Relaxed structures: Hf3Zr3PdSb2

In Hf3Zr3PdSb2, every Pd atom was replaced by Ag or Pt. Each began in the structure of Hf3Zr3PdSb2, and the atoms and the lattice relaxed within its symmetry.

Hf3Zr3PdSb2 (P-62m), relaxed in mBEEF (VASP):
{"group": "P-62m", "cell": {"a": 7.732, "c": 3.653}, "sites": [["Hf", "3f", 0, 0.7516, 0], ["Pd", "1b", 0, 0, 0.5], ["Sb", "2c", "1/3", "2/3", 0], ["Zr", "3g", 0, 0.4068, 0.5]]}

Hf3Zr3AgSb2 (P-62m), relaxed in PBEsol (VASP):
{"group": "P-62m", "cell": {"a": 7.7, "c": 3.724}, "sites": [["Ag", "1b", 0, 0, 0.5], ["Hf", "3f", 0, 0.7471, 0], ["Sb", "2c", "1/3", "2/3", 0], ["Zr", "3g", 0, 0.406, 0.5]]}

Hf3Zr3AgSb2 (P-62m), relaxed in mBEEF (VASP):
{"group": "P-62m", "cell": {"a": 7.69, "c": 3.752}, "sites": [["Ag", "1b", 0, 0, 0.5], ["Hf", "3f", 0, 0.7477, 0], ["Sb", "2c", "1/3", "2/3", 0], ["Zr", "3g", 0, 0.4078, 0.5]]}

Hf3Zr3PtSb2 (P-62m), relaxed in PBEsol (VASP):
{"group": "P-62m", "cell": {"a": 7.736, "c": 3.646}, "sites": [["Hf", "3f", 0, 0.7501, 0], ["Pt", "1b", 0, 0, 0.5], ["Sb", "2c", "1/3", "2/3", 0], ["Zr", "3g", 0, 0.4048, 0.5]]}

Hf3Zr3PtSb2 (P-62m), relaxed in mBEEF (VASP):
{"group": "P-62m", "cell": {"a": 7.726, "c": 3.659}, "sites": [["Hf", "3f", 0, 0.7519, 0], ["Pt", "1b", 0, 0, 0.5], ["Sb", "2c", "1/3", "2/3", 0], ["Zr", "3g", 0, 0.4062, 0.5]]}
